Relaxed structures: MnAl

In MnAl, every Al atom was replaced by Zn or In. Each began in the structure of MnAl, and the atoms and the lattice relaxed within its symmetry.

MnAl (P4/mmm), spin-polarized, relaxed in r2SCAN (our DFT code):
{"group": "P4/mmm", "cell": {"a": 2.717, "c": 3.64}, "sites": [["Al", "1d", 0.5, 0.5, 0.5], ["Mn", "1a", 0, 0, 0]]}

MnAl (P4/mmm), spin-polarized, relaxed in r2SCAN-L (VASP):
{"group": "P4/mmm", "cell": {"a": 2.729, "c": 3.51}, "sites": [["Al", "1d", 0.5, 0.5, 0.5], ["Mn", "1a", 0, 0, 0]]}

MnAl (P4/mmm), spin-polarized, relaxed in TPSS (VASP):
{"group": "P4/mmm", "cell": {"a": 2.734, "c": 3.469}, "sites": [["Al", "1d", 0.5, 0.5, 0.5], ["Mn", "1a", 0, 0, 0]]}

MnAl (P4/mmm), spin-polarized, relaxed in HSE06 (our DFT code) (doubtful):
{"group": "P4/mmm", "cell": {"a": 2.832, "c": 3.797}, "sites": [["Al", "1d", 0.5, 0.5, 0.5], ["Mn", "1a", 0, 0, 0]]}

MnAl (P4/mmm), spin-polarized, relaxed in LDA (CP2K):
{"group": "P4/mmm", "cell": {"a": 2.682, "c": 3.418}, "sites": [["Al", "1d", 0.5, 0.5, 0.5], ["Mn", "1a", 0, 0, 0]]}

MnZn (P4/mmm), spin-polarized, relaxed in r2SCAN (our DFT code):
{"group": "P4/mmm", "cell": {"a": 2.794, "c": 3.653}, "sites": [["Mn", "1a", 0, 0, 0], ["Zn", "1d", 0.5, 0.5, 0.5]]}

MnZn (P4/mmm), spin-polarized, relaxed in r2SCAN-L (VASP):
{"group": "P4/mmm", "cell": {"a": 2.757, "c": 3.601}, "sites": [["Mn", "1a", 0, 0, 0], ["Zn", "1d", 0.5, 0.5, 0.5]]}

MnZn (P4/mmm), spin-polarized, relaxed in TPSS (VASP):
{"group": "P4/mmm", "cell": {"a": 2.707, "c": 3.508}, "sites": [["Mn", "1a", 0, 0, 0], ["Zn", "1d", 0.5, 0.5, 0.5]]}

MnZn (P4/mmm), spin-polarized, relaxed in LDA (CP2K):
{"group": "P4/mmm", "cell": {"a": 2.666, "c": 3.482}, "sites": [["Mn", "1a", 0, 0, 0], ["Zn", "1d", 0.5, 0.5, 0.5]]}

MnIn (P4/mmm), spin-polarized, relaxed in r2SCAN (our DFT code):
{"group": "P4/mmm", "cell": {"a": 3.022, "c": 4.046}, "sites": [["In", "1d", 0.5, 0.5, 0.5], ["Mn", "1a", 0, 0, 0]]}

MnIn (P4/mmm), spin-polarized, relaxed in TPSS (VASP):
{"group": "P4/mmm", "cell": {"a": 2.96, "c": 3.909}, "sites": [["In", "1d", 0.5, 0.5, 0.5], ["Mn", "1a", 0, 0, 0]]}

MnIn (P4/mmm), spin-polarized, relaxed in HSE06 (our DFT code):
{"group": "P4/mmm", "cell": {"a": 3.084, "c": 4.257}, "sites": [["In", "1d", 0.5, 0.5, 0.5], ["Mn", "1a", 0, 0, 0]]}

MnIn (P4/mmm), spin-polarized, relaxed in LDA (CP2K):
{"group": "P4/mmm", "cell": {"a": 2.908, "c": 3.801}, "sites": [["In", "1d", 0.5, 0.5, 0.5], ["Mn", "1a", 0, 0, 0]]}

MnZn (P4/mmm), held on the lattice of MnAl, spin-polarized, relaxed in r2SCAN (our DFT code):
{"group": "P4/mmm", "cell": {"a": 2.717, "c": 3.64}, "sites": [["Mn", "1a", 0, 0, 0], ["Zn", "1d", 0.5, 0.5, 0.5]]}

MnZn (P4/mmm), held on the lattice of MnAl, spin-polarized, relaxed in PBEsol (our DFT code):
{"group": "P4/mmm", "cell": {"a": 2.729, "c": 3.428}, "sites": [["Mn", "1a", 0, 0, 0], ["Zn", "1d", 0.5, 0.5, 0.5]]}

MnZn (P4/mmm), held on the lattice of MnAl, spin-polarized, relaxed in r2SCAN-L (VASP):
{"group": "P4/mmm", "cell": {"a": 2.729, "c": 3.51}, "sites": [["Mn", "1a", 0, 0, 0], ["Zn", "1d", 0.5, 0.5, 0.5]]}

MnZn (P4/mmm), held on the lattice of MnAl, spin-polarized, relaxed in TPSS (VASP):
{"group": "P4/mmm", "cell": {"a": 2.734, "c": 3.469}, "sites": [["Mn", "1a", 0, 0, 0], ["Zn", "1d", 0.5, 0.5, 0.5]]}

MnZn (P4/mmm), held on the lattice of MnAl, spin-polarized, relaxed in HSE06 (our DFT code):
{"group": "P4/mmm", "cell": {"a": 2.832, "c": 3.796}, "sites": [["Mn", "1a", 0, 0, 0], ["Zn", "1d", 0.5, 0.5, 0.5]]}

MnZn (P4/mmm), held on the lattice of MnAl, spin-polarized, relaxed in LDA (CP2K):
{"group": "P4/mmm", "cell": {"a": 2.682, "c": 3.418}, "sites": [["Mn", "1a", 0, 0, 0], ["Zn", "1d", 0.5, 0.5, 0.5]]}
